ScNbO2 (R-3m)

The starting structure is that of TiC (Fm-3m), with C replaced by O and Ti replaced by equal parts of Sc and Nb in one ordered arrangement.

VASP relaxed the cell in PBEsol, with PBE PAW potentials (O, Sc_sv, Nb_sv), a 520 eV cutoff, Gaussian smearing of 0.1 eV. A copy was also relaxed with the machine-learned potential MACE-MPA-0.

Computing times, on virtual CPUs of a shared server
Method | k-points | One run
PBEsol (VASP) | 14×14×14 | 78 s on 2 CPUs
rSCAN (VASP) | 14×14×14 | 4.8 min on 2 CPUs
MACE-MPA-0 | n/a | under 1 s on 1 CPU
One run is the wall time to compute the 4-atom cell from scratch, at fixed geometry with those k-points, plus any analysis of its bands, orbitals and charges, which differs between methods.

A machine-learned potential finds that this structure, once disturbed, distorts and gains at least 117 meV per atom. The density of states is a broadened average over interpolated bands, and can be 20% or more from the value at the Fermi level itself. The Fermi velocity is from interpolated bands, which at times puts it 10 to 20% too low.

data_ScNbO2
_symmetry_space_group_name_H-M 'R-3m'
_symmetry_Int_Tables_number 166
_cell_length_a 3.074
_cell_length_b 3.074
_cell_length_c 15.651
_cell_angle_alpha 90
_cell_angle_beta 90
_cell_angle_gamma 120
loop_
_atom_site_label
_atom_site_fract_x
_atom_site_fract_y
_atom_site_fract_z
O1 0 0 0.2563
Sc1 0 0 0
Nb1 0 0 0.5

Property | Method and value
Formation energy (eV/atom) | PBEsol gives −2.343, MACE-MPA-0 gives −2.382
Volume per atom (Å³) | PBEsol gives 10.68, MACE-MPA-0 gives 11.32
Bulk modulus (GPa) | MACE-MPA-0 gives 270
Density of states at E_F (states/eV per atom) | PBEsol gives 0.35
Mean Fermi velocity (10⁵ m/s) | PBEsol gives 5.8

It has no band gap in PBEsol, and the states at the Fermi level are mainly Nb d and Sc d.

At 0 K, MACE-MPA-0 finds no imaginary vibration in a supercell of 16 atoms.